Relaxed structures: Y4Sc3InN8

A uniaxial stress strained Y4Sc3InN8 along [001]. Positive strain is tensile. Indices refer to the conventional cell of the ordered crystal (P2/m). The atoms and the rest of the lattice relaxed, so that the only stress is the imposed one.

Y4Sc3InN8 (P2/m), -2% uniaxial strain along [001], relaxed in PBEsol (VASP):
{"group": "P2/m", "cell": {"a": 5.752, "b": 3.338, "c": 10.773, "beta": 99.18}, "sites": [["In", "1g", 0.5, 0, 0.5], ["N", "2m", 0.12, 0, 0.3676], ["N", "2m", 0.3586, 0, 0.1265], ["N", "2n", 0.115, 0.5, 0.8784], ["N", "2n", 0.3871, 0.5, 0.6281], ["Sc", "1a", 0, 0, 0], ["Sc", "2n", 0.2411, 0.5, 0.2468], ["Y", "1e", 0.5, 0.5, 0], ["Y", "1f", 0, 0.5, 0.5], ["Y", "2m", 0.2557, 0, 0.7504]]}

Y4Sc3InN8 (P2/m), -1% uniaxial strain along [001], relaxed in PBEsol (VASP):
{"group": "P2/m", "cell": {"a": 5.739, "b": 3.332, "c": 10.883, "beta": 99.26}, "sites": [["In", "1g", 0.5, 0, 0.5], ["N", "2m", 0.1201, 0, 0.3676], ["N", "2m", 0.3588, 0, 0.1265], ["N", "2n", 0.1151, 0.5, 0.8785], ["N", "2n", 0.3868, 0.5, 0.628], ["Sc", "1a", 0, 0, 0], ["Sc", "2n", 0.2411, 0.5, 0.2467], ["Y", "1e", 0.5, 0.5, 0], ["Y", "1f", 0, 0.5, 0.5], ["Y", "2m", 0.2557, 0, 0.7503]]}

Y4Sc3InN8 (P2/m), +1% uniaxial strain along [001], relaxed in PBEsol (VASP):
{"group": "P2/m", "cell": {"a": 5.718, "b": 3.319, "c": 11.103, "beta": 99.5}, "sites": [["In", "1g", 0.5, 0, 0.5], ["N", "2m", 0.1208, 0, 0.3677], ["N", "2m", 0.3593, 0, 0.1265], ["N", "2n", 0.1151, 0.5, 0.8786], ["N", "2n", 0.3859, 0.5, 0.6281], ["Sc", "1a", 0, 0, 0], ["Sc", "2n", 0.2413, 0.5, 0.2465], ["Y", "1e", 0.5, 0.5, 0], ["Y", "1f", 0, 0.5, 0.5], ["Y", "2m", 0.2554, 0, 0.7503]]}

Y4Sc3InN8 (P2/m), +2% uniaxial strain along [001], relaxed in PBEsol (VASP):
{"group": "P2/m", "cell": {"a": 5.708, "b": 3.314, "c": 11.213, "beta": 99.67}, "sites": [["In", "1g", 0.5, 0, 0.5], ["N", "2m", 0.1214, 0, 0.3678], ["N", "2m", 0.3596, 0, 0.1265], ["N", "2n", 0.115, 0.5, 0.8786], ["N", "2n", 0.3854, 0.5, 0.6283], ["Sc", "1a", 0, 0, 0], ["Sc", "2n", 0.2416, 0.5, 0.2464], ["Y", "1e", 0.5, 0.5, 0], ["Y", "1f", 0, 0.5, 0.5], ["Y", "2m", 0.255, 0, 0.7503]]}

Y4Sc3InN8 (P2/m), +2% uniaxial strain along [001], other dimensions held, relaxed in PBEsol (VASP):
{"group": "P2/m", "cell": {"a": 5.731, "b": 3.325, "c": 11.213, "beta": 99.55}, "sites": [["In", "1g", 0.5, 0, 0.5], ["N", "2m", 0.1206, 0, 0.3676], ["N", "2m", 0.3594, 0, 0.1265], ["N", "2n", 0.1153, 0.5, 0.8785], ["N", "2n", 0.3855, 0.5, 0.6281], ["Sc", "1a", 0, 0, 0], ["Sc", "2n", 0.2408, 0.5, 0.2462], ["Y", "1e", 0.5, 0.5, 0], ["Y", "1f", 0, 0.5, 0.5], ["Y", "2m", 0.2555, 0, 0.7502]]}
